Crystal record: Co3Fe2VO8 (R-3m)

The starting structure is that of V2AlO4 (R-3m), with the V on one of its sites replaced by Co, and Al replaced by Fe.

Method
VASP relaxed the atoms and the lattice in PBE+U, with PBE PAW potentials (O, V_pv, Fe_pv, Co), a 520 eV cutoff, Gaussian smearing of 0.05 eV, U = 3.25 eV on V d, U = 5.3 eV on Fe d, U = 3.32 eV on Co d and 5×5×5 k-points along the computed cell's own vectors. r2SCAN was run once at that geometry, with no U, from the same starting spins. The spins are collinear and spin–orbit coupling is left out, so no moment has an orbital part. An atom's moment is the part within a sphere round it, so the atoms' moments needn't add up to the cell's. In a test, such moments on V to Ni lay typically 0.2 to 0.4 μB from measured ordered moments. In a test, a search of spin orders like the one below ended with antiparallel spins for three in four known antiferromagnets, and with parallel ones for seven in eight ferromagnets.

Computing times, on virtual CPUs of a shared server
Method | k-points | Work | Runs | Total CPU time
PBE+U (VASP) | 5×5×5 | 1 cell of 14 atoms, relaxed | 16 | 2.9 h
r2SCAN (VASP) | 5×5×5 | 1 cell of 14 atoms, fixed geometry | 1 | 34 min
A total includes any relaxation, mostly from another method's geometry, and further runs for band edges, spin states, other properties or references, whose cells and meshes can differ.

The PBE+U formation energy is against the pure elements, each relaxed by the same method but with no U on V, Fe or Co. It includes the fitted corrections of Wang et al. (2021) that the Materials Project uses: −0.687 eV for each O, −1.700 eV for each V, −2.256 eV for each Fe and −1.638 eV for each Co. In a test on known compounds, such values lay typically 0.05 eV per atom from measured enthalpies, and over 0.18 in one case of ten. It doesn't show whether the crystal is stable against other compounds.

Structure
The crystal is trigonal, R-3m (No. 166, hexagonal axes), with a = 5.961 Å, c = 14.767 Å. These and the sites are of the conventional cell, and the computed one has 14 atoms.

Element | Site | Position | Spin moment in PBE+U (μB) | Spin moment in r2SCAN (μB)
O | 18h | 0.1562, 0.3123, 0.0776 | −0.05 | −0.04
O | 6c | 0, 0, 0.2410 | −0.04 | 0.03
V | 3a | 0, 0, 0 | 0.94 | 1.13
Fe | 6c | 0, 0, 0.3685 | −4.16 | −3.90
Co | 9d | 0, 1/2, 1/2 | 2.63 | 2.62

Results
Net spin moment of the 14-atom cell: PBE+U gives 0.00 μB, r2SCAN gives 0.81 μB
Formation energy: PBE+U gives −1.713 eV/atom
Volume: PBE+U gives 10.82 Å³ per atom

In PBE+U the state given has antiparallel spins that cancel, and a gap at the computed k-points. Its spins started with sizes of 3 μB on V, 5 μB on Fe and 4 μB on Co. The crystal was first relaxed from a start with parallel spins, and two other patterns of signs were then tried at that geometry. The lower lay 116 meV per atom of Co, Fe or V below the first state, so it was relaxed in its turn and is the one given. The first had parallel spins, with a net moment of 20.00 μB for this cell. An order that wasn't tried may lie lower. The same was done from low starting moments on Co, which ended 174 meV per atom higher, with up to 0.8 μB on Co. The relaxation kept the symmetry of the atoms and their starting spins. Any distortions of under 0.02 Å were then averaged out. r2SCAN reached another spin state than PBE+U did.